Crystal record: HfV2Nb2N5 (R3m)

This crystal was derived from HfTi2Nb2N5 (R3m; itself made from NbN by substitution) by replacing Ti by V.

Method
The geometry is from r2SCAN (VASP, 520 eV cutoff) under symmetry constraints. Values from PBEsol (VASP) and the machine-learned potential PET-MAD-S 1.6 follow a separate relaxation.

Computing times, on virtual CPUs of a shared Intel Xeon server
Method | k-points | One run
r2SCAN (VASP) | 11×11×11 | 3.4 min on 8 CPUs
PBEsol (VASP) | 11×11×11 | 2 min on 6 CPUs
LAK (VASP) | 11×11×11 | 4.2 min on 6 CPUs
PET-MAD-S 1.6 | n/a | under 1 s on 1 CPU
One run is the wall time to compute the 10-atom cell from scratch, at fixed geometry with those k-points, plus any analysis of its bands, orbitals and charges, which differs between methods.

A machine-learned potential finds that this structure, once disturbed, distorts and gains at least 25 meV per atom. The density of states is a broadened average over interpolated bands, and can be 20% or more from the value at the Fermi level itself.

Properties
Method | Formation energy (eV/atom) | Volume per atom (Å³) | Bulk modulus (GPa) | Density of states at E_F (states/eV per atom)
r2SCAN | −1.301 | 10.08 | n/a | 0.59
PBEsol | −1.324 | 9.86 | n/a | 0.59
PET-MAD-S 1.6 | −1.312 | 10.18 | 254 | n/a

It has no band gap in r2SCAN, and the states at the Fermi level are mainly V d and Nb d.

Stability
At 0 K, PET-MAD-S 1.6 finds it unstable, with imaginary vibration in a supercell of 40 atoms (down to 227i cm⁻¹).

Structure
data_HfV2Nb2N5
_symmetry_space_group_name_H-M 'R3m'
_symmetry_Int_Tables_number 160
_cell_length_a 3.061
_cell_length_b 3.061
_cell_length_c 37.297
_cell_angle_alpha 90
_cell_angle_beta 90
_cell_angle_gamma 120
loop_
_atom_site_label
_atom_site_fract_x
_atom_site_fract_y
_atom_site_fract_z
N1 0 0 0.0053
N2 0 0 0.6029
N3 0 0 0.1965
N4 0 0 0.7941
N5 0 0 0.4006
V1 0 0 0.0986
V2 0 0 0.7034
Nb1 0 0 0.8996
Nb2 0 0 0.495
Hf1 0 0 0.3041